Relaxed structures: Mo3Te4

In Mo3Te4, one Mo atom in 12 was replaced by Ti, Mn or Bi. All runs used one cell of 28 atoms, in which the atoms and the lattice relaxed.

Mo3Te4 (R-3), relaxed in r2SCAN+rVV10:
{"group": "R-3", "cell": {"a": 10.292, "c": 11.757}, "sites": [["Mo", "18f", 0.0152, 0.8586, 0.4036], ["Te", "6c", 0, 0, 0.2107], ["Te", "18f", 0.0055, 0.6337, 0.2541]]}

Ti substituting for Mo in Mo3Te4 (R-3), 1 in 12, relaxed in r2SCAN:
28
Lattice="5.1574 3.0709 -7.9293 -5.3504 3.1366 -8.0288 0.0392 5.8178 7.8311" pbc="T T T"
Te -0.14 6.074 -13.362
Ti -0.916 7.827 -11.4
Mo -0.949 4.786 -11.08
Mo 1.407 5.942 -11.109
Te 3.094 5.823 -8.961
Te -1.52 8.963 -8.999
Mo 0.557 4.707 -8.856
Mo -1.653 6.152 -8.833
Mo 0.742 7.338 -8.824
Te 1.776 2.76 -7.006
Te -0.164 6.103 -6.56
Te 3.296 6.335 -5.091
Te -2.191 8.761 -5.078
Te -1.425 3.041 -4.892
Te 1.292 8.963 -3.192
Te -3.558 5.681 -3.141
Te 2.084 3.236 -3.011
Te 0.041 5.919 -1.521
Te -1.905 9.216 -1.107
Mo -0.9 4.681 0.718
Mo 1.531 5.792 0.754
Te -3.235 6.208 0.813
Mo -0.676 7.318 0.755
Te 1.369 3.013 0.87
Mo -1.559 6.073 2.989
Mo 0.83 7.207 2.998
Mo 0.644 4.49 3.071
Te -0.024 5.945 5.275

Ti substituting for Mo in Mo3Te4 (R-3), 1 in 12, relaxed in PBEsol:
28
Lattice="5.0605 2.9994 -7.836 -5.1511 3.0148 -7.889 0.0313 5.6602 7.7257" pbc="T T T"
Te -0.082 5.905 -13.246
Ti -0.702 7.575 -11.193
Mo -0.905 4.648 -10.962
Mo 1.464 5.751 -11
Mo 0.598 4.511 -8.684
Mo -1.595 6.028 -8.671
Mo 0.822 7.151 -8.685
Te -3.835 5.852 -7.006
Te 1.867 9.083 -6.98
Te 1.815 2.693 -6.887
Te -0.071 5.912 -6.428
Te 3.202 6.146 -5.044
Te -2.003 8.428 -4.99
Te -1.357 3.017 -4.866
Te 1.31 8.642 -3.101
Te 1.991 3.237 -2.978
Te -3.29 5.535 -3.028
Te 0.036 5.738 -1.53
Te -1.866 8.949 -1.106
Te -1.938 2.579 -1.042
Te 3.731 5.765 -0.995
Mo -0.908 4.513 0.696
Mo 1.545 5.584 0.731
Mo -0.641 7.155 0.71
Mo -1.538 5.917 2.995
Mo 0.878 7.02 2.995
Mo 0.632 4.313 3.053
Te 0.009 5.793 5.251

Ti substituting for Mo in Mo3Te4 (R-3), 1 in 12, relaxed in r2SCAN+rVV10:
28
Lattice="5.1194 3.0414 -7.8465 -5.292 3.0963 -7.9366 0.0382 5.7455 7.7424" pbc="T T T"
Te -0.127 6.002 -13.277
Ti -0.837 7.724 -11.276
Mo -0.943 4.732 -10.981
Mo 1.411 5.867 -11.009
Te 3.094 5.718 -8.875
Te -1.488 8.898 -8.908
Mo 0.553 4.633 -8.742
Mo -1.647 6.103 -8.716
Mo 0.76 7.263 -8.716
Te -3.954 6.026 -7.073
Te 1.8 2.736 -6.93
Te -0.147 6.034 -6.447
Te 3.247 6.256 -5.037
Te -2.139 8.625 -5.027
Te -1.395 3.051 -4.849
Te 1.277 8.816 -3.153
Te -3.462 5.634 -3.087
Te 2.054 3.238 -2.983
Te 0.041 5.835 -1.549
Te -1.917 9.101 -1.104
Mo -0.909 4.615 0.696
Mo 1.531 5.7 0.729
Mo -0.66 7.248 0.725
Te -3.224 6.161 0.818
Mo 0.629 4.417 3.049
Mo -1.552 6.014 2.977
Mo 0.845 7.128 2.979
Te -0.016 5.889 5.259

Mn substituting for Mo in Mo3Te4 (R-3), 1 in 12, relaxed in r2SCAN:
28
Lattice="5.2328 3.0629 -7.9129 -5.0821 2.9976 -7.8388 -0.0188 5.9817 7.8457" pbc="T T T"
Te 0.044 6.189 -13.166
Mo -0.769 4.809 -10.955
Mo 1.61 5.928 -10.997
Mn -0.576 7.38 -10.919
Te -1.732 3.382 -8.801
Mo 0.75 4.615 -8.693
Mo -1.423 6.158 -8.748
Mo 0.941 7.301 -8.744
Te 2.042 9.307 -6.966
Te -3.65 6.084 -6.932
Te 0.127 6.035 -6.456
Te 3.486 6.383 -4.874
Te -1.815 8.727 -4.877
Te -1.333 2.918 -4.846
Te 2.036 3.391 -3.087
Te -3.428 5.6 -2.995
Te 1.493 9.133 -3.034
Te -0.037 5.988 -1.455
Te 3.822 5.932 -1.075
Te -1.931 2.708 -0.924
Mo -0.841 4.709 0.834
Mo 1.563 5.872 0.782
Mo -0.644 7.381 0.824
Te 1.886 8.615 0.866
Mo 0.728 4.629 3.062
Mo -1.491 6.105 3.098
Mo 0.922 7.275 3.054
Te 0.07 6.034 5.343

Mn substituting for Mo in Mo3Te4 (R-3), 1 in 12, relaxed in PBEsol:
28
Lattice="5.118 2.9956 -7.79 -4.9279 2.9072 -7.6984 -0.0184 5.8633 7.729" pbc="T T T"
Te 0.069 6.05 -12.985
Mo -0.761 4.67 -10.796
Mo 1.632 5.743 -10.83
Mn -0.523 7.247 -10.765
Mo -1.39 6.033 -8.573
Mo 0.994 7.137 -8.563
Mo 0.746 4.459 -8.525
Te -3.549 5.869 -6.784
Te 1.966 9.167 -6.836
Te 0.158 5.88 -6.297
Te -1.26 2.906 -4.77
Te 3.354 6.237 -4.796
Te -1.677 8.461 -4.795
Te 1.945 3.388 -3.036
Te 1.457 8.856 -2.951
Te -3.256 5.464 -2.918
Te -0.032 5.858 -1.464
Te 3.755 5.873 -1.094
Te -1.824 2.575 -0.897
Te -1.757 9.15 -0.935
Mo 1.577 5.72 0.748
Mo -0.858 4.6 0.805
Mo -0.6 7.265 0.808
Te 1.945 8.428 0.877
Mo 0.715 4.505 3.034
Mo 0.964 7.137 3.045
Mo -1.478 6.005 3.084
Te 0.075 5.904 5.308

Mn substituting for Mo in Mo3Te4 (R-3), 1 in 12, relaxed in r2SCAN+rVV10:
28
Lattice="5.221 3.058 -7.8435 -4.9736 2.9498 -7.7226 -0.0298 5.956 7.7635" pbc="T T T"
Te 0.11 6.146 -13.052
Mo 1.676 5.869 -10.884
Mo -0.709 4.771 -10.838
Mn -0.496 7.339 -10.802
Te -1.684 3.361 -8.695
Mo 0.807 4.567 -8.58
Mo -1.351 6.123 -8.626
Mo 1.02 7.245 -8.624
Te 2.049 9.304 -6.895
Te -3.549 6.002 -6.825
Te 0.204 5.98 -6.335
Te -1.282 2.916 -4.782
Te 3.472 6.366 -4.831
Te -1.698 8.621 -4.792
Te 2.004 3.424 -3.072
Te 1.529 9.055 -2.988
Te -3.318 5.536 -2.929
Te -0.034 5.962 -1.474
Te 3.804 5.937 -1.087
Te -1.859 2.634 -0.888
Mo -0.84 4.688 0.817
Mo 1.577 5.828 0.757
Mo -0.617 7.351 0.818
Te 1.931 8.555 0.867
Mo 0.732 4.597 3.041
Mo 0.949 7.238 3.044
Mo -1.473 6.082 3.088
Te 0.092 5.996 5.33

Bi substituting for Mo in Mo3Te4 (R-3), 1 in 12, relaxed in r2SCAN:
28
Lattice="4.9805 3.0334 -7.8731 -5.6272 3.3627 -8.1657 0.0374 5.9529 7.855" pbc="T T T"
Te -0.295 5.966 -13.503
Bi -1.304 8.115 -11.596
Mo -1.303 4.936 -11.105
Mo 1.113 6.135 -11.133
Mo 0.267 4.857 -8.882
Mo -1.953 6.328 -8.865
Mo 0.446 7.489 -8.865
Te -1.782 9.163 -8.74
Te 1.654 2.828 -7.031
Te -0.485 6.2 -6.601
Te 2.747 6.63 -5.216
Te -2.634 9.091 -5.119
Te -1.505 3.11 -4.937
Te -3.424 5.911 -3.172
Te 0.944 9.268 -3.198
Te 1.869 2.951 -2.838
Te -0.034 6.153 -1.57
Te -2.192 2.936 -1.121
Te -2.168 9.495 -1.045
Mo -1.01 4.876 0.644
Te -3.36 6.453 0.723
Mo -0.801 7.534 0.701
Mo 1.386 5.981 0.783
Te 1.175 3.13 0.851
Mo -1.736 6.267 2.925
Mo 0.438 4.687 2.977
Mo 0.704 7.352 2.989
Te -0.268 6.008 5.243

Bi substituting for Mo in Mo3Te4 (R-3), 1 in 12, relaxed in PBEsol:
28
Lattice="4.9441 2.9341 -7.7401 -5.4668 3.1815 -7.9798 0.0406 5.7438 7.7191" pbc="T T T"
Te -0.186 5.688 -13.351
Bi -1.108 7.778 -11.267
Mo -1.242 4.742 -10.95
Mo 1.198 5.908 -10.985
Mo 0.328 4.615 -8.688
Mo -1.896 6.123 -8.661
Mo 0.543 7.257 -8.676
Te -1.625 8.944 -8.494
Te 1.678 2.748 -6.887
Te -0.39 5.964 -6.423
Te 2.697 6.316 -5.163
Te -2.448 8.655 -4.987
Te -1.436 3.048 -4.875
Te -3.214 5.759 -3.072
Te 0.984 8.856 -3.121
Te 1.786 2.926 -2.759
Te -0.028 5.891 -1.575
Te -2.108 2.738 -1.125
Te -2.105 9.109 -1.053
Mo -0.974 4.601 0.623
Mo -0.759 7.271 0.675
Mo 1.421 5.7 0.77
Te -3.297 6.245 0.789
Te 1.17 2.882 0.859
Mo -1.689 5.999 2.945
Mo 0.48 4.44 2.975
Mo 0.754 7.092 2.977
Te -0.226 5.804 5.229

Bi substituting for Mo in Mo3Te4 (R-3), 1 in 12, relaxed in r2SCAN+rVV10:
28
Lattice="4.9046 2.94 -7.7217 -5.6243 3.3091 -8.0419 0.0362 5.8931 7.7512" pbc="T T T"
Te -0.323 5.835 -13.357
Bi -1.315 7.965 -11.398
Mo 1.057 6.016 -10.968
Mo -1.37 4.845 -10.945
Mo 0.196 4.738 -8.707
Mo -2.018 6.222 -8.688
Mo 0.389 7.369 -8.692
Te -1.806 9.059 -8.582
Te 1.651 2.774 -6.928
Te -0.551 6.089 -6.425
Te 2.61 6.468 -5.077
Te -2.646 8.936 -5.021
Te -1.484 3.085 -4.86
Te -3.37 5.886 -3.132
Te 0.846 9.093 -3.114
Te 1.81 2.935 -2.766
Te -0.057 6.048 -1.574
Te -2.186 2.883 -1.118
Te -2.253 9.344 -1.004
Mo -1.032 4.775 0.65
Mo -0.815 7.434 0.698
Mo 1.363 5.873 0.78
Te -3.374 6.385 0.753
Te 1.124 3.022 0.869
Mo -1.749 6.179 2.934
Mo 0.417 4.598 2.983
Mo 0.697 7.253 2.985
Te -0.284 5.94 5.251
